Relaxed structures: ScSbO4

In ScSbO4, one Sc atom in 4 was replaced by Mn, Y or Sn. All runs used one cell of 24 atoms, in which the atoms and the lattice relaxed.

ScSbO4 (Cmmm), relaxed in PBE (VASP):
{"group": "Cmmm", "cell": {"a": 6.667, "b": 6.975, "c": 3.166}, "sites": [["O", "4h", 0.2035, 0.5, 0.5], ["O", "4i", 0, 0.1874, 0], ["Sb", "2d", 0, 0, 0.5], ["Sc", "2b", 0, 0.5, 0]]}

Mn substituting for Sc in ScSbO4 (Cmmm), 1 in 4, spin-polarized, relaxed in PBE (VASP):
{"group": "Immm", "cell": {"a": 6.626, "b": 7.011, "c": 12.526}, "sites": [["Mn", "2d", 0, 0.5, 0], ["O", "4g", 0, 0.187, 0], ["O", "4h", 0, 0.189, 0.5], ["O", "8l", 0, 0.186, 0.252], ["O", "8m", 0.1966, 0.5, 0.1172], ["O", "8m", 0.202, 0.5, 0.3728], ["Sb", "4i", 0, 0, 0.1242], ["Sb", "4i", 0, 0, 0.3769], ["Sc", "2b", 0, 0.5, 0.5], ["Sc", "4j", 0, 0.5, 0.2471]]}

Y substituting for Sc in ScSbO4 (Cmmm), 1 in 4, relaxed in PBE (VASP):
{"group": "Immm", "cell": {"a": 6.721, "b": 7.06, "c": 12.772}, "sites": [["O", "4g", 0, 0.181, 0], ["O", "4h", 0, 0.1842, 0.5], ["O", "8l", 0, 0.1874, 0.2482], ["O", "8m", 0.2037, 0.5, 0.3767], ["O", "8m", 0.2089, 0.5, 0.1333], ["Sb", "4i", 0, 0, 0.1254], ["Sb", "4i", 0, 0, 0.3729], ["Sc", "2b", 0, 0.5, 0.5], ["Sc", "4j", 0, 0.5, 0.2538], ["Y", "2d", 0, 0.5, 0]]}

Sn substituting for Sc in ScSbO4 (Cmmm), 1 in 4, relaxed in PBE (VASP):
{"group": "Immm", "cell": {"a": 6.709, "b": 6.942, "c": 12.877}, "sites": [["O", "4g", 0, 0.1898, 0], ["O", "4h", 0, 0.1872, 0.5], ["O", "8l", 0, 0.1873, 0.2533], ["O", "8m", 0.1993, 0.5, 0.124], ["O", "8m", 0.2012, 0.5, 0.3752], ["Sb", "4i", 0, 0, 0.1276], ["Sb", "4i", 0, 0, 0.3764], ["Sc", "2b", 0, 0.5, 0.5], ["Sc", "4j", 0, 0.5, 0.2547], ["Sn", "2d", 0, 0.5, 0]]}
